Relaxed structures: Hf2TiCrC4

Films of Hf2TiCrC4 with (010) faces were cut to different thicknesses. Each has the bulk's composition, and bare surfaces. Indices refer to the conventional cell of the ordered crystal (C2/m). On the hexagonal axes of the simpler crystal in which Ti and Cr aren't told apart, (010) is of the type {11-20}. The in-plane lattice was held at the bulk's, and all atoms relaxed.

Hf2TiCrC4 (C2/m), spin-polarized, relaxed in r2SCAN:
{"group": "C2/m", "cell": {"a": 10.333, "b": 3.179, "c": 5.442, "beta": 99.89}, "sites": [["C", "4i", 0.116, 0, 0.8758], ["C", "4i", 0.1178, 0.5, 0.3711], ["Cr", "2b", 0, 0.5, 0], ["Hf", "4i", 0.2489, 0.5, 0.7507], ["Ti", "2c", 0, 0, 0.5]]}

The (010) surface of Hf2TiCrC4 (C2/m), 4.7 Å film, spin-polarized, relaxed in PBEsol:
24
Lattice="5.3848 0 0 -1.7359 10.0787 0 0 0 16.1375" pbc="T T F"
C 1.547 0.974 6.452
Hf 3.727 2.533 6.54
Hf -0.078 7.546 6.54
C 2.102 9.105 6.452
C 0.052 3.871 6.56
C 3.597 6.207 6.56
Ti 1.824 5.039 6.702
Cr 0 0 6.868
Ti 2.692 0 8.069
C 4.484 1.251 8.069
Hf 0.981 2.509 8.069
C 2.819 3.802 8.069
Cr -0.868 5.039 8.069
C 0.83 6.276 8.069
Hf 2.668 7.569 8.069
C -0.836 8.827 8.069
Cr 0 0 9.27
Ti 1.824 5.039 9.435
Hf 3.727 2.533 9.597
C 0.052 3.871 9.578
C 3.597 6.207 9.578
Hf -0.078 7.546 9.597
C 1.547 0.974 9.686
C 2.102 9.105 9.686

The (010) surface of Hf2TiCrC4 (C2/m), 4.7 Å film, spin-polarized, relaxed in r2SCAN (doubtful):
24
Lattice="5.4423 -0.0052 0 -1.7643 10.1797 0 0 0 16.1375" pbc="T T F"
C 1.533 0.95 6.448
C 2.145 9.225 6.448
Hf 3.832 2.564 6.514
C 0.098 3.866 6.517
C 3.58 6.309 6.517
Hf -0.154 7.611 6.514
Ti 1.839 5.087 6.703
Cr 0 0 6.877
Ti 2.721 -0.003 8.069
C 4.539 1.278 8.069
Hf 1.015 2.525 8.069
C 2.874 3.812 8.069
Cr -0.882 5.09 8.069
C 0.804 6.362 8.069
Hf 2.663 7.649 8.069
C -0.861 8.897 8.069
Cr 0 0 9.261
Ti 1.839 5.087 9.434
Hf 3.832 2.564 9.624
C 0.098 3.866 9.62
C 3.58 6.309 9.62
Hf -0.154 7.611 9.624
C 1.533 0.95 9.69
C 2.145 9.225 9.69

The (010) surface of Hf2TiCrC4 (C2/m), 6.3 Å film, spin-polarized, relaxed in PBEsol:
32
Lattice="5.3848 0 0 -1.7359 10.0787 0 0 0 17.7062" pbc="T T F"
Hf 3.647 2.429 6.538
C -0.008 3.844 6.512
C 3.657 6.235 6.512
Hf 0.002 7.65 6.538
C 1.553 0.95 6.574
Ti 1.824 5.039 6.633
C 2.096 9.129 6.574
Cr 0 0 7.085
Cr -0.868 5.039 7.703
C 2.766 3.822 7.914
C 0.883 6.256 7.914
Hf 0.928 2.523 8.016
Hf 2.721 7.556 8.016
Ti 2.692 0 8.103
C 4.466 1.232 8.129
C -0.817 8.847 8.129
C 0.051 3.807 9.577
Ti 1.824 5.039 9.603
C 3.598 6.271 9.577
Hf 3.589 2.517 9.69
Hf 0.06 7.562 9.69
C 1.751 1.217 9.792
C 1.898 8.862 9.792
Cr 0 0 10.003
Cr -0.868 5.039 10.621
Ti 2.692 0 11.073
C 2.964 4.09 11.132
C 0.685 5.989 11.132
C 4.525 1.196 11.194
Hf 0.87 2.61 11.168
Hf 2.779 7.468 11.168
C -0.876 8.883 11.194

The (010) surface of Hf2TiCrC4 (C2/m), 6.3 Å film, spin-polarized, relaxed in r2SCAN (doubtful):
32
Lattice="5.4423 -0.0052 0 -1.7643 10.1797 0 0 0 17.7062" pbc="T T F"
Hf 3.722 2.503 6.519
C 0.015 3.857 6.486
C 3.663 6.317 6.486
Hf -0.044 7.672 6.519
C 1.535 0.951 6.565
Ti 1.839 5.087 6.642
C 2.143 9.224 6.565
Cr 0 0 7.078
Cr -0.882 5.09 7.748
C 2.781 3.844 7.903
C 0.897 6.33 7.903
Ti 2.721 -0.003 8.036
Hf 0.936 2.551 8.002
Hf 2.742 7.623 8.002
C 4.511 1.248 8.108
C -0.833 8.927 8.108
C 0.05 3.837 9.598
C 3.629 6.338 9.598
Hf 3.624 2.533 9.705
Ti 1.839 5.087 9.67
Hf 0.054 7.641 9.705
C 1.779 1.241 9.803
C 1.899 8.934 9.803
Cr 0 0 9.958
Cr -0.882 5.09 10.628
Ti 2.721 -0.003 11.064
C 3.026 4.134 11.142
C 0.653 6.04 11.142
C 4.545 1.227 11.221
Hf 0.839 2.582 11.187
Hf 2.839 7.593 11.187
C -0.867 8.947 11.221

The (010) surface of Hf2TiCrC4 (C2/m), 7.8 Å film, spin-polarized, relaxed in PBEsol:
40
Lattice="5.3848 0 0 -1.7359 10.0787 0 0 0 19.275" pbc="T T F"
C 1.545 0.971 6.508
Hf 3.667 2.406 6.55
C 0 3.861 6.529
C 3.649 6.218 6.529
Hf -0.018 7.673 6.55
C 2.104 9.108 6.508
Ti 1.824 5.039 6.64
Cr 0 0 6.997
Cr -0.868 5.039 7.707
C 2.778 3.831 7.929
C 0.871 6.248 7.929
Ti 2.692 0 8.13
C 4.502 1.211 8.125
Hf 0.941 2.536 8.054
Hf 2.708 7.543 8.054
C -0.853 8.868 8.125
Cr 0 0 9.637
C 1.804 1.185 9.637
Hf 3.635 2.602 9.637
C 0.056 3.868 9.637
Ti 1.824 5.039 9.637
C 3.593 6.211 9.637
Hf 0.014 7.477 9.637
C 1.845 8.894 9.637
Ti 2.692 0 11.145
C 4.502 1.211 11.15
C -0.853 8.868 11.15
Hf 0.941 2.536 11.221
Hf 2.708 7.543 11.221
C 2.778 3.831 11.346
C 0.871 6.248 11.346
Cr -0.868 5.039 11.568
Cr 0 0 12.278
Ti 1.824 5.039 12.635
Hf 3.667 2.406 12.725
C 0 3.861 12.746
C 3.649 6.218 12.746
Hf -0.018 7.673 12.725
C 1.545 0.971 12.767
C 2.104 9.108 12.767

The (010) surface of Hf2TiCrC4 (C2/m), 7.8 Å film, spin-polarized, relaxed in r2SCAN (doubtful):
40
Lattice="5.4423 -0.0052 0 -1.7643 10.1797 0 0 0 19.275" pbc="T T F"
C 1.519 0.954 6.476
Hf 3.764 2.475 6.514
C 0.028 3.867 6.482
C 3.65 6.308 6.482
Hf -0.086 7.699 6.514
C 2.159 9.221 6.476
Ti 1.839 5.087 6.645
Cr 0 0 6.985
Cr -0.882 5.09 7.737
C 2.807 3.846 7.906
C 0.871 6.329 7.906
Hf 0.968 2.555 8.035
Hf 2.711 7.619 8.035
Ti 2.721 -0.003 8.106
C 4.552 1.232 8.1
C -0.874 8.943 8.1
Cr 0 0 9.637
C 1.858 1.203 9.637
Hf 3.698 2.615 9.637
C 0.076 3.876 9.637
Ti 1.839 5.087 9.637
C 3.602 6.299 9.637
Hf -0.02 7.56 9.637
C 1.82 8.972 9.637
Ti 2.721 -0.003 11.169
C 4.552 1.232 11.175
Hf 0.968 2.555 11.24
Hf 2.711 7.619 11.24
C -0.874 8.943 11.175
C 2.807 3.846 11.369
C 0.871 6.329 11.369
Cr -0.882 5.09 11.538
Cr 0 0 12.29
Ti 1.839 5.087 12.63
C 1.519 0.954 12.798
Hf 3.764 2.475 12.761
C 0.028 3.867 12.793
C 3.65 6.308 12.793
Hf -0.086 7.699 12.761
C 2.159 9.221 12.798
